Relaxed structures: NaLiZrSe3

Biaxial strain was applied to NaLiZrSe3 in the (001) plane. Positive strain is tensile. Indices refer to the conventional cell of the ordered crystal (C2/m). The atoms and the rest of the lattice relaxed, so that the only stress is the imposed one.

NaLiZrSe3 (C2/m), relaxed in HSE06:
{"group": "C2/m", "cell": {"a": 6.86, "b": 11.677, "c": 7.062, "beta": 108.12}, "sites": [["Li", "2a", 0, 0, 0], ["Li", "2d", 0, 0.5, 0.5], ["Na", "4g", 0, 0.3372, 0], ["Se", "4i", 0.2134, 0, 0.7358], ["Se", "8j", 0.2461, 0.3306, 0.7228], ["Zr", "4h", 0, 0.1687, 0.5]]}

NaLiZrSe3 (C2/m), -1.6% biaxial strain in the (001) plane, relaxed in HSE06:
{"group": "C2/m", "cell": {"a": 6.75, "b": 11.491, "c": 7.115, "beta": 107.71}, "sites": [["Li", "2a", 0, 0, 0], ["Li", "2d", 0, 0.5, 0.5], ["Na", "4g", 0, 0.3358, 0], ["Se", "4i", 0.2177, 0, 0.735], ["Se", "8j", 0.2451, 0.3322, 0.7236], ["Zr", "4h", 0, 0.1686, 0.5]]}

NaLiZrSe3 (C2/m), -1.6% biaxial strain in the (001) plane, relaxed in PBEsol:
{"group": "C2/m", "cell": {"a": 6.691, "b": 11.365, "c": 7.067, "beta": 107.84}, "sites": [["Li", "2a", 0, 0, 0], ["Li", "2d", 0, 0.5, 0.5], ["Na", "4g", 0, 0.335, 0], ["Se", "4i", 0.2216, 0, 0.7348], ["Se", "8j", 0.2454, 0.3342, 0.7254], ["Zr", "4h", 0, 0.169, 0.5]]}

NaLiZrSe3 (C2/m), -1.6% biaxial strain in the (001) plane, relaxed in r2SCAN:
{"group": "C2/m", "cell": {"a": 6.76, "b": 11.532, "c": 7.103, "beta": 107.87}, "sites": [["Li", "2a", 0, 0, 0], ["Li", "2d", 0, 0.5, 0.5], ["Na", "4g", 0, 0.3362, 0], ["Se", "4i", 0.2199, 0, 0.7354], ["Se", "8j", 0.2458, 0.332, 0.7253], ["Zr", "4h", 0, 0.1685, 0.5]]}

NaLiZrSe3 (C2/m), -0.8% biaxial strain in the (001) plane, relaxed in HSE06:
{"group": "C2/m", "cell": {"a": 6.805, "b": 11.584, "c": 7.088, "beta": 107.91}, "sites": [["Li", "2a", 0, 0, 0], ["Li", "2d", 0, 0.5, 0.5], ["Na", "4g", 0, 0.3365, 0], ["Se", "4i", 0.2155, 0, 0.7354], ["Se", "8j", 0.2456, 0.3314, 0.7232], ["Zr", "4h", 0, 0.1686, 0.5]]}

NaLiZrSe3 (C2/m), -0.8% biaxial strain in the (001) plane, relaxed in PBEsol:
{"group": "C2/m", "cell": {"a": 6.746, "b": 11.457, "c": 7.035, "beta": 108.05}, "sites": [["Li", "2a", 0, 0, 0], ["Li", "2d", 0, 0.5, 0.5], ["Na", "4g", 0, 0.3358, 0], ["Se", "4i", 0.2196, 0, 0.7352], ["Se", "8j", 0.2459, 0.3334, 0.7251], ["Zr", "4h", 0, 0.1691, 0.5]]}

NaLiZrSe3 (C2/m), -0.8% biaxial strain in the (001) plane, relaxed in r2SCAN:
{"group": "C2/m", "cell": {"a": 6.815, "b": 11.625, "c": 7.076, "beta": 108.07}, "sites": [["Li", "2a", 0, 0, 0], ["Li", "2d", 0, 0.5, 0.5], ["Na", "4g", 0, 0.3369, 0], ["Se", "4i", 0.2179, 0, 0.7357], ["Se", "8j", 0.2463, 0.3313, 0.725], ["Zr", "4h", 0, 0.1686, 0.5]]}

NaLiZrSe3 (C2/m), +0.8% biaxial strain in the (001) plane, relaxed in HSE06:
{"group": "C2/m", "cell": {"a": 6.915, "b": 11.771, "c": 7.037, "beta": 108.33}, "sites": [["Li", "2a", 0, 0, 0], ["Li", "2d", 0, 0.5, 0.5], ["Na", "4g", 0, 0.3378, 0], ["Se", "4i", 0.2113, 0, 0.7362], ["Se", "8j", 0.2466, 0.3299, 0.7224], ["Zr", "4h", 0, 0.1687, 0.5]]}

NaLiZrSe3 (C2/m), +0.8% biaxial strain in the (001) plane, relaxed in PBEsol:
{"group": "C2/m", "cell": {"a": 6.854, "b": 11.642, "c": 6.975, "beta": 108.5}, "sites": [["Li", "2a", 0, 0, 0], ["Li", "2d", 0, 0.5, 0.5], ["Na", "4g", 0, 0.3372, 0], ["Se", "4i", 0.2155, 0, 0.736], ["Se", "8j", 0.247, 0.3319, 0.7245], ["Zr", "4h", 0, 0.1692, 0.5]]}

NaLiZrSe3 (C2/m), +0.8% biaxial strain in the (001) plane, relaxed in r2SCAN:
{"group": "C2/m", "cell": {"a": 6.925, "b": 11.813, "c": 7.024, "beta": 108.48}, "sites": [["Li", "2a", 0, 0, 0], ["Li", "2d", 0, 0.5, 0.5], ["Na", "4g", 0, 0.3382, 0], ["Se", "4i", 0.2139, 0, 0.7364], ["Se", "8j", 0.2473, 0.3297, 0.7244], ["Zr", "4h", 0, 0.1687, 0.5]]}

NaLiZrSe3 (C2/m), +1.6% biaxial strain in the (001) plane, relaxed in HSE06:
{"group": "C2/m", "cell": {"a": 6.969, "b": 11.864, "c": 7.013, "beta": 108.55}, "sites": [["Li", "2a", 0, 0, 0], ["Li", "2d", 0, 0.5, 0.5], ["Na", "4g", 0, 0.3385, 0], ["Se", "4i", 0.2092, 0, 0.7366], ["Se", "8j", 0.2472, 0.3291, 0.722], ["Zr", "4h", 0, 0.1688, 0.5]]}

NaLiZrSe3 (C2/m), +1.6% biaxial strain in the (001) plane, relaxed in PBEsol:
{"group": "C2/m", "cell": {"a": 6.909, "b": 11.734, "c": 6.946, "beta": 108.73}, "sites": [["Li", "2a", 0, 0, 0], ["Li", "2d", 0, 0.5, 0.5], ["Na", "4g", 0, 0.3379, 0], ["Se", "4i", 0.2135, 0, 0.7365], ["Se", "8j", 0.2476, 0.3311, 0.7242], ["Zr", "4h", 0, 0.1692, 0.5]]}

NaLiZrSe3 (C2/m), +1.6% biaxial strain in the (001) plane, relaxed in r2SCAN:
{"group": "C2/m", "cell": {"a": 6.98, "b": 11.907, "c": 6.999, "beta": 108.7}, "sites": [["Li", "2a", 0, 0, 0], ["Li", "2d", 0, 0.5, 0.5], ["Na", "4g", 0, 0.3388, 0], ["Se", "4i", 0.212, 0, 0.7368], ["Se", "8j", 0.2479, 0.3289, 0.724], ["Zr", "4h", 0, 0.1688, 0.5]]}

NaLiZrSe3 (C2/m), +1.6% biaxial strain in the (001) plane, other dimensions held, relaxed in HSE06:
{"group": "C2/m", "cell": {"a": 6.969, "b": 11.864, "c": 7.073, "beta": 108.39}, "sites": [["Li", "2a", 0, 0, 0], ["Li", "2d", 0, 0.5, 0.5], ["Na", "4g", 0, 0.3381, 0], ["Se", "4i", 0.2084, 0, 0.7357], ["Se", "8j", 0.2468, 0.3287, 0.7207], ["Zr", "4h", 0, 0.1687, 0.5]]}

NaLiZrSe3 (C2/m), +1.6% biaxial strain in the (001) plane, other dimensions held, relaxed in PBEsol:
{"group": "C2/m", "cell": {"a": 6.909, "b": 11.734, "c": 7.016, "beta": 108.54}, "sites": [["Li", "2a", 0, 0, 0], ["Li", "2d", 0, 0.5, 0.5], ["Na", "4g", 0, 0.3377, 0], ["Se", "4i", 0.2126, 0, 0.7352], ["Se", "8j", 0.2472, 0.3307, 0.7227], ["Zr", "4h", 0, 0.1691, 0.5]]}

NaLiZrSe3 (C2/m), +1.6% biaxial strain in the (001) plane, other dimensions held, relaxed in r2SCAN:
{"group": "C2/m", "cell": {"a": 6.98, "b": 11.907, "c": 7.06, "beta": 108.54}, "sites": [["Li", "2a", 0, 0, 0], ["Li", "2d", 0, 0.5, 0.5], ["Na", "4g", 0, 0.3385, 0], ["Se", "4i", 0.2112, 0, 0.7357], ["Se", "8j", 0.2475, 0.3286, 0.7227], ["Zr", "4h", 0, 0.1687, 0.5]]}
